Crystal record: Ni9AuSb2 (P4/mmm)

Ni9AuSb2 was built from Ni9InSn2 (P4/mmm) by replacing In by Au, then replacing Sn by Sb.

We optimised the atoms and lattice with plane-wave r2SCAN in VASP, keeping the symmetry. For comparison we relaxed it with PBEsol (VASP) and the machine-learned potential SevenNet-l3i5.

Computing times, on virtual CPUs of a shared Intel Xeon server
Method | k-points | One run
r2SCAN (VASP) | 9×9×3 | 5.4 min on 16 CPUs
PBEsol (VASP) | 9×9×3 | 2.6 min on 6 CPUs
SevenNet-l3i5 | n/a | 1.4 s on 1 CPU
One run is the wall time to compute the 12-atom cell from scratch, at fixed geometry with those k-points, plus any analysis of its bands, orbitals and charges, which differs between methods.

r2SCAN tends to overstate a metal's moments. The density of states is a broadened average over interpolated bands, and can be 20% or more from the value at the Fermi level itself. The spins were started parallel, and another order may lie lower.

The crystal is tetragonal (P4/mmm). Its primitive cell in POSCAR format:
Ni9AuSb2
1.0
3.6802 0 0
0 3.6802 0
0 0 11.0584
Ni Au Sb
9 1 2
Direct
0 0 0
0 0.5 0.5
0.5 0 0.5
0 0 0.3372
0 0 0.6628
0 0.5 0.1668
0 0.5 0.8332
0.5 0 0.1668
0.5 0 0.8332
0.5 0.5 0
0.5 0.5 0.3291
0.5 0.5 0.6709

Formation energy (eV/atom): r2SCAN gives −0.045, PBEsol gives −0.112, SevenNet-l3i5 gives −0.081
Spin moment per atom (μB): r2SCAN gives 0.12, PBEsol gives 0.02
Volume per atom (Å³): r2SCAN gives 12.48, PBEsol gives 12.30, SevenNet-l3i5 gives 12.79
Bulk modulus (GPa): SevenNet-l3i5 gives 171
Density of states within 0.4 eV of E_F (states/eV per atom): r2SCAN gives 0.86, PBEsol gives 1.17

It has no band gap in r2SCAN, and the states at the Fermi level are mainly Ni d.

At 0 K, SevenNet-l3i5 finds no imaginary vibration in a supercell of 48 atoms.